Relaxed structures: Sr2NH

Films of Sr2NH with (10-10) faces were cut to different thicknesses. Each has the bulk's composition, and bare surfaces. The in-plane lattice was held at the bulk's, and all atoms relaxed.

Sr2NH (R-3m), relaxed in r2SCAN:
{"group": "R-3m", "cell": {"a": 3.806, "c": 18.933}, "sites": [["H", "3b", 0, 0, 0.5], ["N", "3a", 0, 0, 0], ["Sr", "6c", 0, 0, 0.2615]]}

The (10-10) surface of Sr2NH (R-3m), 5.4 Å film, relaxed in r2SCAN:
20
Lattice="18.9331 0 0 0 3.8058 0 0 0 17.3488" pbc="T T F"
H 16.52 1.903 6.226
Sr 10.751 1.903 6.555
N 12.203 0 6.86
Sr 14.04 1.903 6.972
Sr 17.96 0 7.228
Sr 2.943 1.903 7.536
Sr 6.599 0 7.902
N 5.182 1.903 7.934
H 15.982 0 8.46
N 0 1.903 8.674
H 9.467 1.903 8.674
H 2.951 0 8.889
Sr 12.334 0 9.447
N 13.751 1.903 9.415
Sr 15.99 1.903 9.813
Sr 0.973 0 10.121
Sr 4.893 1.903 10.376
N 6.73 0 10.489
Sr 8.182 1.903 10.794
H 2.413 1.903 11.122

The (10-10) surface of Sr2NH (R-3m), 5.4 Å film, relaxed in PBEsol:
20
Lattice="18.7306 0 0 0 3.7662 0 0 0 17.3488" pbc="T T F"
H 16.358 1.883 6.284
Sr 10.622 1.883 6.588
N 12.073 0 6.891
Sr 13.898 1.883 6.975
Sr 17.79 0 7.217
Sr 2.869 1.883 7.584
Sr 6.514 0 7.903
N 5.101 1.883 7.961
H 15.798 0 8.41
N 0 1.883 8.674
H 9.365 1.883 8.674
H 2.933 0 8.939
Sr 12.217 0 9.446
N 13.63 1.883 9.388
Sr 15.861 1.883 9.765
Sr 0.94 0 10.132
Sr 4.833 1.883 10.373
N 6.658 0 10.458
Sr 8.108 1.883 10.761
H 2.373 1.883 11.064

The (10-10) surface of Sr2NH (R-3m), 6.5 Å film, relaxed in r2SCAN:
24
Lattice="18.9331 0 0 0 3.8058 0 0 0 18.436" pbc="T T F"
Sr 2.042 1.903 6.266
Sr 12.522 1.903 6.307
H 3.437 0 6.934
Sr 8.04 0 7.106
H 10.228 1.903 7.146
N 13.091 0 7.672
N 6.882 1.903 7.774
N 0.927 1.903 8.173
Sr 17.996 0 8.268
Sr 4.694 1.903 8.559
H 16.484 1.903 8.801
Sr 14.141 1.903 9.179
Sr 11.103 0 9.257
H 8.76 0 9.635
Sr 1.617 0 9.877
Sr 7.249 1.903 10.168
N 5.385 0 10.263
N 18.362 0 10.662
N 12.153 1.903 10.764
H 15.016 0 11.29
Sr 17.204 1.903 11.33
H 2.874 1.903 11.502
Sr 12.722 0 12.129
Sr 4.269 0 12.17

The (10-10) surface of Sr2NH (R-3m), 6.5 Å film, relaxed in PBEsol:
24
Lattice="18.7306 0 0 0 3.7662 0 0 0 18.436" pbc="T T F"
Sr 2.018 1.883 6.278
Sr 12.338 1.883 6.329
H 3.383 0 7.002
Sr 7.965 0 7.16
H 10.108 1.883 7.261
N 12.925 0 7.677
N 6.809 1.883 7.825
Sr 17.804 0 8.244
N 0.915 1.883 8.175
Sr 4.63 1.883 8.596
H 16.322 1.883 8.803
Sr 13.995 1.883 9.161
Sr 10.979 0 9.275
H 8.652 0 9.633
Sr 1.613 0 9.84
Sr 7.17 1.883 10.192
N 5.329 0 10.261
N 18.165 0 10.611
N 12.049 1.883 10.759
H 14.866 0 11.174
Sr 17.009 1.883 11.276
H 2.86 1.883 11.434
Sr 12.637 0 12.107
Sr 4.225 0 12.158
